Relaxed structures: MnGaSi

One point defect at a time was put into MnGaSi: Ga vacancy; Mn-on-Ga antisite; O interstitial. The perfect cell has 30 atoms. Its lattice was held, and the atoms relaxed.

MnGaSi (I4/mmm), relaxed in PBEsol:
{"group": "I4/mmm", "cell": {"a": 2.926, "c": 18.438}, "sites": [["Ga", "4e", 0, 0, 0.432], ["Mn", "4e", 0, 0, 0.1539], ["Si", "4e", 0, 0, 0.2886]]}

MnGaSi (I4/mmm), relaxed in r2SCAN+rVV10:
{"group": "I4/mmm", "cell": {"a": 2.933, "c": 18.283}, "sites": [["Ga", "4e", 0, 0, 0.4314], ["Mn", "4e", 0, 0, 0.1534], ["Si", "4e", 0, 0, 0.2885]]}

A neutral Ga vacancy in MnGaSi (I4/mmm), 30-atom cell, relaxed in r2SCAN:
{"group": "I4", "cell": {"a": 6.576, "c": 18.321}, "sites": [["Ga", "2a", 0, 0, 0.2249], ["Ga", "8c", 0.1011, 0.3019, 0.7325], ["Ga", "8c", 0.1041, 0.3007, 0.8704], ["Mn", "2a", 0, 0, 0.6481], ["Mn", "2a", 0, 0, 0.9537], ["Mn", "8c", 0.0998, 0.3006, 0.1466], ["Mn", "8c", 0.101, 0.3005, 0.4538], ["Si", "2a", 0, 0, 0.0868], ["Si", "2a", 0, 0, 0.5054], ["Si", "8c", 0.0976, 0.3011, 0.0117], ["Si", "8c", 0.0995, 0.2968, 0.5883]]}

A neutral Ga vacancy in MnGaSi (I4/mmm), 30-atom cell, relaxed in PBEsol:
{"group": "I4", "cell": {"a": 6.543, "c": 18.438}, "sites": [["Ga", "2a", 0, 0, 0.226], ["Ga", "8c", 0.0997, 0.3016, 0.7331], ["Ga", "8c", 0.1072, 0.3015, 0.8695], ["Mn", "2a", 0, 0, 0.648], ["Mn", "2a", 0, 0, 0.9539], ["Mn", "8c", 0.1, 0.3009, 0.1464], ["Mn", "8c", 0.1012, 0.3017, 0.454], ["Si", "2a", 0, 0, 0.0873], ["Si", "2a", 0, 0, 0.5052], ["Si", "8c", 0.0985, 0.3007, 0.0115], ["Si", "8c", 0.0995, 0.2971, 0.5884]]}

A neutral Ga vacancy in MnGaSi (I4/mmm), 30-atom cell, relaxed in r2SCAN+rVV10:
{"group": "I4", "cell": {"a": 6.558, "c": 18.283}, "sites": [["Ga", "2a", 0, 0, 0.2258], ["Ga", "8c", 0.1014, 0.302, 0.7326], ["Ga", "8c", 0.1043, 0.3007, 0.8701], ["Mn", "2a", 0, 0, 0.6484], ["Mn", "2a", 0, 0, 0.9534], ["Mn", "8c", 0.0998, 0.3006, 0.1468], ["Mn", "8c", 0.1009, 0.3005, 0.4535], ["Si", "2a", 0, 0, 0.087], ["Si", "2a", 0, 0, 0.5053], ["Si", "8c", 0.0977, 0.301, 0.0115], ["Si", "8c", 0.0995, 0.2968, 0.5884]]}

A neutral Mn-on-Ga antisite in MnGaSi (I4/mmm), 30-atom cell, spin-polarized, relaxed in r2SCAN:
{"group": "I4", "cell": {"a": 6.576, "c": 18.321}, "sites": [["Ga", "2a", 0, 0, 0.227], ["Ga", "8c", 0.0997, 0.3011, 0.7319], ["Ga", "8c", 0.1071, 0.3024, 0.8693], ["Mn", "2a", 0, 0, 0.3673], ["Mn", "2a", 0, 0, 0.647], ["Mn", "2a", 0, 0, 0.9532], ["Mn", "8c", 0.1, 0.3012, 0.4538], ["Mn", "8c", 0.1, 0.3009, 0.1464], ["Si", "2a", 0, 0, 0.0881], ["Si", "2a", 0, 0, 0.51], ["Si", "8c", 0.0999, 0.2994, 0.0119], ["Si", "8c", 0.1, 0.2991, 0.5885]]}

A neutral Mn-on-Ga antisite in MnGaSi (I4/mmm), 30-atom cell, spin-polarized, relaxed in PBEsol:
{"group": "I4", "cell": {"a": 6.543, "c": 18.438}, "sites": [["Ga", "2a", 0, 0, 0.2325], ["Ga", "8c", 0.0997, 0.3014, 0.7321], ["Ga", "8c", 0.1127, 0.3049, 0.8679], ["Mn", "2a", 0, 0, 0.3715], ["Mn", "2a", 0, 0, 0.6462], ["Mn", "2a", 0, 0, 0.9529], ["Mn", "8c", 0.0989, 0.3001, 0.4535], ["Mn", "8c", 0.1004, 0.3006, 0.1459], ["Si", "2a", 0, 0, 0.0892], ["Si", "2a", 0, 0, 0.5105], ["Si", "8c", 0.0997, 0.3, 0.5886], ["Si", "8c", 0.1, 0.2984, 0.0114]]}

A neutral Mn-on-Ga antisite in MnGaSi (I4/mmm), 30-atom cell, spin-polarized, relaxed in r2SCAN+rVV10:
{"group": "I4", "cell": {"a": 6.558, "c": 18.283}, "sites": [["Ga", "2a", 0, 0, 0.2274], ["Ga", "8c", 0.0998, 0.3011, 0.7321], ["Ga", "8c", 0.1071, 0.3025, 0.8691], ["Mn", "2a", 0, 0, 0.3672], ["Mn", "2a", 0, 0, 0.6473], ["Mn", "2a", 0, 0, 0.953], ["Mn", "8c", 0.1, 0.3012, 0.4536], ["Mn", "8c", 0.1001, 0.3009, 0.1466], ["Si", "2a", 0, 0, 0.0882], ["Si", "2a", 0, 0, 0.5099], ["Si", "8c", 0.0999, 0.2991, 0.5886], ["Si", "8c", 0.0999, 0.2993, 0.0118]]}

A neutral O interstitial in MnGaSi (I4/mmm), 30-atom cell, relaxed in r2SCAN:
31
Lattice="-5.8816 -2.9408 0 -2.9408 5.8816 0 4.4112 -1.4704 -9.1607" pbc="T T T"
Ga 0.394 -3.008 -8.015
Ga 2.539 -0.024 -8.018
Ga -0.103 -0.062 -7.854
Ga 0.1 2.907 -7.853
Ga -2.941 -0.047 -7.834
O -1.475 -2.994 -7.64
Mn 1.472 -1.518 -6.308
Mn -1.457 1.403 -6.288
Mn 1.458 1.442 -6.29
Mn -1.472 -1.58 -6.248
Mn -4.409 1.483 -6.248
Si -3.01 -2.986 -5.195
Si 0.006 -0.072 -5.233
Si -2.941 -0.048 -5.229
Si -2.87 2.891 -5.196
Si -0.005 2.917 -5.232
Si -4.424 -1.503 -3.834
Si -1.471 -1.518 -3.822
Si -4.409 1.424 -3.822
Si -1.457 1.408 -3.835
Si -1.47 4.364 -3.797
Mn -5.885 -0.05 -2.764
Mn -2.94 -0.048 -2.768
Mn 0.004 -0.045 -2.761
Mn -5.879 2.899 -2.774
Mn -2.941 2.888 -2.775
Ga -4.397 -1.512 -1.279
Ga -1.483 1.42 -1.281
Ga -7.352 1.426 -1.174
Ga -4.448 1.412 -1.193
Ga -4.373 4.376 -1.192

A neutral O interstitial in MnGaSi (I4/mmm), 30-atom cell, relaxed in PBEsol:
31
Lattice="-5.8524 -2.9262 0 -2.9262 5.8524 0 4.3893 -1.4631 -9.2188" pbc="T T T"
Ga 0.416 -2.992 -8.08
Ga 2.507 -0.027 -8.082
Ga -0.117 -0.054 -7.914
Ga -2.926 -0.047 -7.894
Ga 0.115 2.885 -7.913
O -1.466 -2.976 -7.663
Mn -1.467 -1.571 -6.292
Mn 1.464 -1.51 -6.346
Mn -1.453 1.398 -6.326
Mn 1.454 1.434 -6.326
Mn -4.385 1.476 -6.292
Si 0.005 -0.069 -5.27
Si -2.926 -0.048 -5.264
Si -0.005 2.9 -5.269
Si -2.994 -2.973 -5.233
Si -2.858 2.879 -5.233
Si -4.402 -1.497 -3.854
Si -1.45 1.402 -3.854
Si -1.465 -1.512 -3.845
Si -4.387 1.418 -3.845
Si -1.463 4.342 -3.818
Mn -5.854 -0.047 -2.782
Mn -2.926 -0.047 -2.79
Mn 0.002 -0.047 -2.78
Mn -5.85 2.883 -2.797
Mn -2.928 2.875 -2.797
Ga -4.38 -1.505 -1.276
Ga -1.472 1.412 -1.277
Ga -7.316 1.417 -1.174
Ga -4.417 1.407 -1.189
Ga -4.361 4.352 -1.189
